Relaxed structures: PdSnSb2

Shear strain was applied to PdSnSb2 between [11-20] and [1-100]. The strain is the decrease of the right angle between them, in hundredths of a radian. Indices refer to the conventional cell of the ordered crystal (R3m). Only the atoms relaxed in the strained cells.

PdSnSb2 (R3m), +0.75% shear strain between [11-20] and [1-100], relaxed in PBEsol (Quantum ESPRESSO):
4
Lattice="-2.1047 3.6614 0 -4.237 -0.0159 0 2.1139 -1.2152 7.7014" pbc="T T T"
Sb 0.004 0 2.612
Sn -2.117 1.215 4.008
Sb -2.11 1.215 6.859
Pd 2.109 -1.215 7.7

PdSnSb2 (R3m), +1.5% shear strain between [11-20] and [1-100], relaxed in PBEsol (Quantum ESPRESSO):
4
Lattice="-2.091 3.6535 0 -4.237 -0.0318 0 2.1093 -1.2072 7.7014" pbc="T T T"
Sb 0.008 0 2.612
Sn -2.115 1.207 4.008
Sb -2.102 1.207 6.86
Pd 2.1 -1.207 7.699

PdSnSb2 (R3m), +2.25% shear strain between [11-20] and [1-100], relaxed in PBEsol (Quantum ESPRESSO):
4
Lattice="-2.0772 3.6455 0 -4.237 -0.0477 0 2.1047 -1.1993 7.7014" pbc="T T T"
Sb 0.011 0 2.612
Sn -2.113 1.199 4.008
Sb -2.094 1.199 6.86
Pd 2.091 -1.199 7.699
